Relaxed structures: Fe2Co2Pd

Biaxial strain was applied to Fe2Co2Pd in the (100) plane. Positive strain is tensile. The atoms and the rest of the lattice relaxed, so that the only stress is the imposed one.

Fe2Co2Pd (I4mm), +0.75% biaxial strain in the (100) plane, spin-polarized, relaxed in LDA (VASP):
{"group": "Imm2", "cell": {"a": 2.68, "b": 2.72, "c": 15.674}, "sites": [["Co", "2a", 0, 0, 0.6064], ["Co", "2a", 0, 0, 0.7842], ["Fe", "2a", 0, 0, 0.013], ["Fe", "2a", 0, 0, 0.1976], ["Pd", "2a", 0, 0, 0.3988]]}

Fe2Co2Pd (I4mm), +1.5% biaxial strain in the (100) plane, spin-polarized, relaxed in LDA (VASP):
{"group": "Imm2", "cell": {"a": 2.66, "b": 2.741, "c": 15.791}, "sites": [["Co", "2a", 0, 0, 0.6065], ["Co", "2a", 0, 0, 0.7842], ["Fe", "2a", 0, 0, 0.013], ["Fe", "2a", 0, 0, 0.1976], ["Pd", "2a", 0, 0, 0.3988]]}

Fe2Co2Pd (I4mm), +2.25% biaxial strain in the (100) plane, spin-polarized, relaxed in LDA (VASP):
{"group": "Imm2", "cell": {"a": 2.641, "b": 2.761, "c": 15.907}, "sites": [["Co", "2a", 0, 0, 0.6066], ["Co", "2a", 0, 0, 0.7842], ["Fe", "2a", 0, 0, 0.013], ["Fe", "2a", 0, 0, 0.1975], ["Pd", "2a", 0, 0, 0.3987]]}

Fe2Co2Pd (I4mm), +2.25% biaxial strain in the (100) plane, other dimensions held, spin-polarized, relaxed in LDA (VASP):
{"group": "Imm2", "cell": {"a": 2.7, "b": 2.761, "c": 15.907}, "sites": [["Co", "2a", 0, 0, 0.6064], ["Co", "2a", 0, 0, 0.7837], ["Fe", "2a", 0, 0, 0.0133], ["Fe", "2a", 0, 0, 0.1977], ["Pd", "2a", 0, 0, 0.3988]]}
